Relaxed structures: Au2Cu

In Au2Cu, every Cu atom was replaced by Al or Ag. Each began in the structure of Au2Cu, and the atoms and the lattice relaxed within its symmetry.

Au2Cu (P63/mmc), unstable to distortion according to a learned potential, relaxed in PBE+D4 (CP2K):
{"group": "P6_3/mmc", "cell": {"a": 4.464, "c": 5.428}, "sites": [["Au", "2a", 0, 0, 0], ["Au", "2d", "1/3", "2/3", 0.75], ["Cu", "2c", "1/3", "2/3", 0.25]]}

Au2Al (P63/mmc), unstable to distortion according to a learned potential, relaxed in PBEsol (VASP):
{"group": "P6_3/mmc", "cell": {"a": 4.496, "c": 5.581}, "sites": [["Al", "2c", "1/3", "2/3", 0.25], ["Au", "2a", 0, 0, 0], ["Au", "2d", "1/3", "2/3", 0.75]]}

Au2Al (P63/mmc), unstable to distortion according to a learned potential, relaxed in PBE+D4 (CP2K):
{"group": "P6_3/mmc", "cell": {"a": 4.499, "c": 5.6}, "sites": [["Al", "2c", "1/3", "2/3", 0.25], ["Au", "2a", 0, 0, 0], ["Au", "2d", "1/3", "2/3", 0.75]]}

Au2Ag (P63/mmc), unstable to distortion according to a learned potential, relaxed in PBE+D4 (CP2K):
{"group": "P6_3/mmc", "cell": {"a": 4.668, "c": 5.541}, "sites": [["Ag", "2c", "1/3", "2/3", 0.25], ["Au", "2a", 0, 0, 0], ["Au", "2d", "1/3", "2/3", 0.75]]}

Au2Ag (P63/mmc), held on the lattice of Au2Cu, relaxed in PBEsol (VASP):
{"group": "P6_3/mmc", "cell": {"a": 4.433, "c": 5.402}, "sites": [["Ag", "2c", "1/3", "2/3", 0.25], ["Au", "2a", 0, 0, 0], ["Au", "2d", "1/3", "2/3", 0.75]]}

Au2Ag (P63/mmc), held on the lattice of Au2Cu, relaxed in PBE+D4 (CP2K):
{"group": "P6_3/mmc", "cell": {"a": 4.464, "c": 5.428}, "sites": [["Ag", "2c", "1/3", "2/3", 0.25], ["Au", "2a", 0, 0, 0], ["Au", "2d", "1/3", "2/3", 0.75]]}
